Relaxed structures: Ta6NbWC8

One point defect at a time was put into Ta6NbWC8: Ta vacancy (site 1 of 3); Nb-on-Ta antisite (site 2 of 3); Ta vacancy (site 3 of 3). The perfect cell has 32 atoms. Its lattice was held, and the atoms relaxed.

Ta6NbWC8 (Immm), relaxed in r2SCAN (VASP):
{"group": "Immm", "cell": {"a": 6.3, "b": 6.304, "c": 8.915}, "sites": [["C", "4i", 0, 0, 0.2501], ["C", "4j", 0, 0.5, 0.2485], ["C", "8n", 0.2494, 0.2519, 0], ["Nb", "2b", 0, 0.5, 0.5], ["Ta", "2a", 0, 0, 0], ["Ta", "2d", 0, 0.5, 0], ["Ta", "8k", 0.25, 0.25, 0.25], ["W", "2c", 0, 0, 0.5]]}

Ta6NbWC8 (Immm), relaxed in PBEsol (VASP):
{"group": "Immm", "cell": {"a": 6.264, "b": 6.268, "c": 8.864}, "sites": [["C", "4i", 0, 0, 0.2506], ["C", "4j", 0, 0.5, 0.2489], ["C", "8n", 0.2499, 0.2481, 0.5], ["Nb", "2b", 0, 0.5, 0.5], ["Ta", "2a", 0, 0, 0], ["Ta", "2d", 0, 0.5, 0], ["Ta", "8k", 0.25, 0.25, 0.25], ["W", "2c", 0, 0, 0.5]]}

A neutral Ta vacancy (site 1 of 3) in Ta6NbWC8 (Immm), 32-atom cell, relaxed in r2SCAN (VASP):
31
Lattice="-6.3002 0 0 0 -6.3039 0 0 0 8.915" pbc="T T T"
C -1.569 -4.709 0
C -4.721 -1.584 0
Ta -4.725 -4.728 2.229
Ta -1.575 -4.728 2.229
C -3.151 -3.152 2.228
C -0.002 -3.15 2.217
Ta -4.725 -1.576 2.229
Ta -1.575 -1.576 2.229
C -3.149 -0.002 2.241
C 0 0 2.229
Ta -3.187 -6.286 4.521
W -6.226 -6.22 4.539
C -4.729 -4.746 4.487
C -1.581 -4.747 4.458
Nb -6.283 -3.198 4.516
C -4.73 -1.568 4.458
C -1.58 -1.567 4.477
Ta -3.222 -3.224 4.552
C -6.299 -6.302 6.663
Ta -1.575 -4.728 6.686
C -3.152 -3.154 6.709
C -0.028 -3.123 6.693
Ta -4.725 -1.576 6.686
Ta -1.575 -1.576 6.686
C -3.123 -0.029 6.679
Ta -6.228 -6.232 8.82
W -3.224 -3.236 8.834
Nb -3.168 -6.258 8.856
C -4.722 -4.709 8.886
Ta -6.263 -3.17 8.851
C -1.57 -1.585 8.895

A neutral Ta vacancy (site 1 of 3) in Ta6NbWC8 (Immm), 32-atom cell, relaxed in PBEsol (VASP):
31
Lattice="-6.2645 0 0 0 -6.2683 0 0 0 8.8637" pbc="T T T"
C -1.563 -4.682 -0.001
C -4.69 -1.574 0
C -6.263 -6.267 2.218
Ta -4.698 -4.701 2.216
Ta -1.566 -4.701 2.216
C -3.134 -3.135 2.214
C 0 -3.133 2.206
Ta -4.698 -1.567 2.216
Ta -1.566 -1.567 2.216
C -3.132 -0.001 2.226
C -1.569 -4.72 4.432
C -4.707 -1.56 4.432
W -6.206 -6.202 4.502
Ta -3.169 -6.249 4.486
C -4.707 -4.719 4.465
Nb -6.246 -3.176 4.48
Ta -3.192 -3.193 4.513
C -1.567 -1.558 4.451
C -6.256 -6.26 6.623
Ta -1.566 -4.701 6.648
Ta -4.698 -1.567 6.648
Ta -1.566 -1.567 6.648
C -3.116 -0.017 6.644
C -3.141 -3.143 6.673
C -0.016 -3.117 6.652
Ta -6.205 -6.209 8.783
Nb -3.15 -6.226 8.815
C -4.69 -4.683 8.831
Ta -6.228 -3.153 8.81
W -3.191 -3.2 8.793
C -1.565 -1.576 8.844

A neutral Nb-on-Ta antisite (site 2 of 3) in Ta6NbWC8 (Immm), 32-atom cell, relaxed in r2SCAN (VASP):
{"group": "Pmmm", "cell": {"a": 6.3, "b": 6.304, "c": 8.915}, "sites": [["C", "2q", 0, 0, 0.2518], ["C", "2r", 0, 0.5, 0.2483], ["C", "2s", 0.5, 0, 0.2512], ["C", "2t", 0.5, 0.5, 0.2499], ["C", "4y", 0.251, 0.2535, 0], ["C", "4z", 0.2507, 0.2482, 0.5], ["Nb", "1a", 0, 0, 0], ["Nb", "1b", 0.5, 0, 0], ["Nb", "1g", 0, 0.5, 0.5], ["Ta", "8A", 0.2497, 0.2497, 0.2496], ["Ta", "1d", 0.5, 0, 0.5], ["Ta", "1e", 0, 0.5, 0], ["Ta", "1h", 0.5, 0.5, 0.5], ["W", "1c", 0, 0, 0.5], ["W", "1f", 0.5, 0.5, 0]]}

A neutral Nb-on-Ta antisite (site 2 of 3) in Ta6NbWC8 (Immm), 32-atom cell, relaxed in PBEsol (VASP):
{"group": "Pmmm", "cell": {"a": 6.264, "b": 6.268, "c": 8.864}, "sites": [["C", "2q", 0, 0, 0.2519], ["C", "2r", 0, 0.5, 0.2488], ["C", "2s", 0.5, 0, 0.2509], ["C", "2t", 0.5, 0.5, 0.2493], ["C", "4y", 0.2513, 0.2531, 0], ["C", "4z", 0.2499, 0.2481, 0.5], ["Nb", "1a", 0, 0, 0], ["Nb", "1b", 0.5, 0, 0], ["Nb", "1g", 0, 0.5, 0.5], ["Ta", "8A", 0.2497, 0.2497, 0.2497], ["Ta", "1d", 0.5, 0, 0.5], ["Ta", "1e", 0, 0.5, 0], ["Ta", "1h", 0.5, 0.5, 0.5], ["W", "1c", 0, 0, 0.5], ["W", "1f", 0.5, 0.5, 0]]}

A neutral Ta vacancy (site 3 of 3) in Ta6NbWC8 (Immm), 32-atom cell, relaxed in r2SCAN (VASP):
{"group": "Pmmm", "cell": {"a": 6.3, "b": 6.304, "c": 8.915}, "sites": [["C", "2q", 0, 0, 0.2503], ["C", "2r", 0, 0.5, 0.248], ["C", "2s", 0.5, 0, 0.2491], ["C", "2t", 0.5, 0.5, 0.2492], ["C", "4y", 0.2531, 0.25, 0], ["C", "4z", 0.2506, 0.2484, 0.5], ["Nb", "1b", 0.5, 0, 0], ["Nb", "1g", 0, 0.5, 0.5], ["Ta", "8A", 0.2446, 0.2561, 0.2433], ["Ta", "1a", 0, 0, 0], ["Ta", "1d", 0.5, 0, 0.5], ["Ta", "1h", 0.5, 0.5, 0.5], ["W", "1c", 0, 0, 0.5], ["W", "1f", 0.5, 0.5, 0]]}

A neutral Ta vacancy (site 3 of 3) in Ta6NbWC8 (Immm), 32-atom cell, relaxed in PBEsol (VASP):
{"group": "Pmmm", "cell": {"a": 6.264, "b": 6.268, "c": 8.864}, "sites": [["C", "2q", 0, 0, 0.2507], ["C", "2r", 0, 0.5, 0.2474], ["C", "2s", 0.5, 0, 0.2489], ["C", "2t", 0.5, 0.5, 0.2489], ["C", "4y", 0.2521, 0.2516, 0], ["C", "4z", 0.2497, 0.2486, 0.5], ["Nb", "1b", 0.5, 0, 0], ["Nb", "1g", 0, 0.5, 0.5], ["Ta", "8A", 0.2455, 0.255, 0.2442], ["Ta", "1a", 0, 0, 0], ["Ta", "1d", 0.5, 0, 0.5], ["Ta", "1h", 0.5, 0.5, 0.5], ["W", "1c", 0, 0, 0.5], ["W", "1f", 0.5, 0.5, 0]]}
